Monoclinic YbYO4 from first principles

This crystal was modelled from LuYO4 (Cm) by replacing Lu by Yb.

Method
The geometry is from PBEsol (VASP, 520 eV cutoff) under symmetry constraints. Single-point runs followed with the hybrid HSE06 (VASP). Values from the machine-learned potential MACE-MPA-0 follow a separate relaxation.

Computing times, on virtual CPUs of a shared Intel Xeon server
Method | k-points | One run
PBEsol (VASP) | 8×8×5 | 39 s on 2 CPUs
r2SCAN (VASP) | 8×8×5 | 3.2 min on 1 CPU
TM (VASP) | 8×8×5 | 21 min on 1 CPU
DD-RSH-CAM (VASP) | 5×5×3 | 7.5 min on 8 CPUs
HSE06 (VASP) | 4×4×3 | 8.3 min on 4 CPUs
HSE06+BSE (VASP) | 7×7×4 | 7.8 min on 16 CPUs
MACE-MPA-0 | n/a | under 1 s on 1 CPU
One run is the wall time to compute the 6-atom cell from scratch, at fixed geometry with those k-points, plus any analysis of its bands, orbitals and charges, which differs between methods. One run of DD-RSH-CAM (VASP) leaves out the run for its permittivity. Semilocal runs correct the energies, forces and stresses of HSE06 (VASP) for a coarse k-mesh, and a single run's time leaves them out. The time of a method with +BSE in its name includes its semilocal bands and screening, but not the run whose gap it borrows.

PBEsol: The 4f electrons are frozen in the core as in Yb3+, so there are no 4f levels or moments; without U the 4f levels lie too near the Fermi level. HSE06: The 4f electrons are frozen in the core as in Yb3+, so there are no 4f levels or moments; an open 4f shell can settle in one of several states. PBEsol (VASP): The Yb_3 pseudopotential probably shares the error of its neighbour Lu_3, which makes bonds to O and F up to about 1% shorter than in all-electron runs with the same functional, and volumes up to 4% smaller. The HSE06 k-mesh is coarse, which can put its gap about 0.05 eV off.

Properties
Property | Method and value
Band gap (eV) | PBEsol gives 3.75, HSE06 gives 5.92
Formation energy (eV/atom) | PBEsol gives −3.152, MACE-MPA-0 gives −2.715
Volume per atom (Å³) | PBEsol gives 12.24, MACE-MPA-0 gives 13.43
Bulk modulus (GPa) | MACE-MPA-0 gives 112
Harmonic-mean electron mass (m_e) | HSE06 gives 1.011
Harmonic-mean hole mass (m_e) | HSE06 gives 1.83

In PBEsol the gap is nearly direct; the valence edge is mainly O p. The hybrid DD-RSH-CAM in the program VASP disagrees on the band gap, giving 7.45 eV. Excitons were added by the Bethe-Salpeter equation (HSE06+BSE, in VASP), on r2SCAN bands moved rigidly to the gap of HSE06. In tests, such excitons' binding energies lay 10 to 90% above those of published calculations. The ions are held still. In a polar crystal their screening weakens the real binding, at times severalfold if it is well under 1 eV. The equation's k-mesh and limited bands can put its refractive index 5% off, or 10% near the absorption edge. HSE06's gap is often 1 to 3 eV too narrow in a wide-gap crystal, and about 1 eV in a thin film, which puts the excitons too low by as much, and an index up to 15% too high. In HSE06+BSE, the lowest direct exciton's binding energy is 2.29 eV and the mean refractive index at 589 nm is 2.01. The binding energy counts from the smallest direct gap, and that exciton is dark or weak.

Stability
At 0 K, MACE-MPA-0 finds no imaginary vibration in a supercell of 48 atoms.

Structure
{"space_group": "Cm (No. 8)", "abc_angstrom": [6.709, 3.643, 6.045], "angles": [90, 96.13, 90], "sites": [["O", "2a", 0.0339, 0, 0.3695], ["O", "2a", 0.327, 0, 0.0767], ["O", "2a", 0.5872, 0, 0.7873], ["O", "2a", 0.7744, 0, 0.6795], ["Y", "2a", 0.3636, 0, 0.4568], ["Yb", "2a", 0.9989, 0, 0.9994]]}